Relaxed structures: YZn

In YZn, every Zn atom was replaced by Mg, Rh or Au. Each began in the structure of YZn, and the atoms and the lattice relaxed within its symmetry.

YZn (Pm-3m), relaxed in optB88-vdW (VASP):
{"group": "Pm-3m", "cell": {"a": 3.56}, "sites": [["Y", "1a", 0, 0, 0], ["Zn", "1b", 0.5, 0.5, 0.5]]}

YMg (Pm-3m), relaxed in optB88-vdW (VASP):
{"group": "Pm-3m", "cell": {"a": 3.773}, "sites": [["Mg", "1b", 0.5, 0.5, 0.5], ["Y", "1a", 0, 0, 0]]}

YAu (Pm-3m), relaxed in optB88-vdW (VASP):
{"group": "Pm-3m", "cell": {"a": 3.589}, "sites": [["Au", "1b", 0.5, 0.5, 0.5], ["Y", "1a", 0, 0, 0]]}

YMg (Pm-3m), held on the lattice of YZn, relaxed in optB88-vdW (VASP):
{"group": "Pm-3m", "cell": {"a": 3.56}, "sites": [["Mg", "1b", 0.5, 0.5, 0.5], ["Y", "1a", 0, 0, 0]]}
